Relaxed structures: Ca2NI

Films of Ca2NI with (11-20) faces were cut to different thicknesses. Each has the bulk's composition, and bare surfaces. Indices refer to the conventional cell of the ordered crystal (R-3m). The in-plane lattice was held at the bulk's, and all atoms relaxed.

The (11-20) surface of Ca2NI (R-3m), 3.8 Å film, relaxed in PBEsol (VASP):
8
Lattice="7.533 0 0 -1.8781 6.2383 0 0 0 14.8807" pbc="T T F"
I -0.939 3.119 5.997
Ca 2.011 1.26 6.696
Ca 3.644 4.979 6.696
N 3.766 0 7.314
N 2.827 3.119 7.567
Ca 4.583 1.86 8.184
Ca 1.072 4.379 8.184
I 0 0 8.884

The (11-20) surface of Ca2NI (R-3m), 5.6 Å film, relaxed in PBEsol (VASP):
12
Lattice="7.533 0 0 -1.8781 6.2383 0 0 0 16.7613" pbc="T T F"
I -0.939 3.119 5.989
Ca 2.17 1.466 6.609
Ca 3.484 4.772 6.609
N 3.766 0 6.863
I 0 0 8.381
Ca 4.714 1.494 8.381
N 2.827 3.119 8.381
Ca 0.941 4.744 8.381
N 3.766 0 9.898
Ca 2.17 1.466 10.152
Ca 3.484 4.772 10.152
I -0.939 3.119 10.772

The (11-20) surface of Ca2NI (R-3m), 7.5 Å film, relaxed in PBEsol (VASP):
16
Lattice="7.533 0 0 -1.8781 6.2383 0 0 0 18.642" pbc="T T F"
I -0.939 3.119 5.941
Ca 2.17 1.464 6.571
Ca 3.485 4.775 6.571
N 3.766 0 7.077
N 2.827 3.119 8.062
I 0 0 8.23
Ca 4.639 1.561 8.397
Ca 1.016 4.678 8.397
Ca 1.955 1.558 10.245
Ca 3.7 4.68 10.245
I -0.939 3.119 10.412
N 3.766 0 10.58
N 2.827 3.119 11.565
Ca 4.424 1.656 12.071
Ca 1.231 4.583 12.071
I 0 0 12.701
